Relaxed structures: CuSe

The crystal structure of CuSe was changed from P63/mmc to P4/nmm, wurtzite or zinc blende. The composition was held, and the atoms and the lattice relaxed within each structure's symmetry.

CuSe (P63/mmc), unstable to distortion according to a learned potential, relaxed in rev-vdW-DF2 (VASP):
{"group": "P6_3/mmc", "cell": {"a": 4.01, "c": 17.395}, "sites": [["Cu", "2d", "1/3", "2/3", 0.75], ["Cu", "4f", "1/3", "2/3", 0.1078], ["Se", "2c", "1/3", "2/3", 0.25], ["Se", "4e", 0, 0, 0.0699]]}

CuSe (P63/mmc), unstable to distortion according to a learned potential, relaxed in LDA (CP2K):
{"group": "P6_3/mmc", "cell": {"a": 3.937, "c": 17.099}, "sites": [["Cu", "2d", "1/3", "2/3", 0.75], ["Cu", "4f", "1/3", "2/3", 0.1089], ["Se", "2c", "1/3", "2/3", 0.25], ["Se", "4e", 0, 0, 0.0702]]}

CuSe (P4/nmm), relaxed in rev-vdW-DF2 (VASP):
{"group": "P4/nmm", "origin": 2, "cell": {"a": 3.746, "c": 5.381}, "sites": [["Cu", "2a", 0.25, 0.75, 0], ["Se", "2c", 0.25, 0.25, 0.2901]]}

CuSe (P4/nmm), relaxed in LDA (CP2K):
{"group": "P4/nmm", "origin": 2, "cell": {"a": 3.681, "c": 5.287}, "sites": [["Cu", "2a", 0.25, 0.75, 0], ["Se", "2c", 0.25, 0.25, 0.2917]]}

CuSe (P63mc), relaxed in r2SCAN+D3(BJ) (VASP):
{"group": "P6_3mc", "cell": {"a": 3.726, "c": 6.557}, "sites": [["Cu", "2b", "1/3", "2/3", 0.01], ["Se", "2b", "1/3", "2/3", 0.366]]}

CuSe (P63mc), relaxed in rev-vdW-DF2 (VASP):
{"group": "P6_3mc", "cell": {"a": 3.763, "c": 6.642}, "sites": [["Cu", "2b", "1/3", "2/3", 0.0104], ["Se", "2b", "1/3", "2/3", 0.3656]]}

CuSe (P63mc), relaxed in LDA (CP2K):
{"group": "P6_3mc", "cell": {"a": 3.706, "c": 6.517}, "sites": [["Cu", "2b", "1/3", "2/3", 0.0098], ["Se", "2b", "1/3", "2/3", 0.3662]]}

CuSe (F-43m), relaxed in r2SCAN+D3(BJ) (VASP):
{"group": "F-43m", "cell": {"a": 5.408}, "sites": [["Cu", "4a", 0, 0, 0], ["Se", "4d", 0.25, 0.25, 0.75]]}

CuSe (F-43m), relaxed in rev-vdW-DF2 (VASP):
{"group": "F-43m", "cell": {"a": 5.47}, "sites": [["Cu", "4a", 0, 0, 0], ["Se", "4d", 0.25, 0.25, 0.75]]}
